Relaxed structures: InGaTe2

In InGaTe2, every Te atom was replaced by S or Se. Each began in the structure of InGaTe2, and the atoms and the lattice relaxed within its symmetry.

InGaSe2 (I222), held on the lattice of InGaTe2, relaxed in PBE (VASP):
{"group": "I222", "cell": {"a": 7.006, "b": 8.395, "c": 8.49}, "sites": [["Ga", "2a", 0, 0, 0], ["Ga", "2d", 0, 0.5, 0], ["In", "2b", 0, 0.5, 0.5], ["In", "2c", 0, 0, 0.5], ["Se", "8k", 0.2302, 0.3381, 0.843]]}
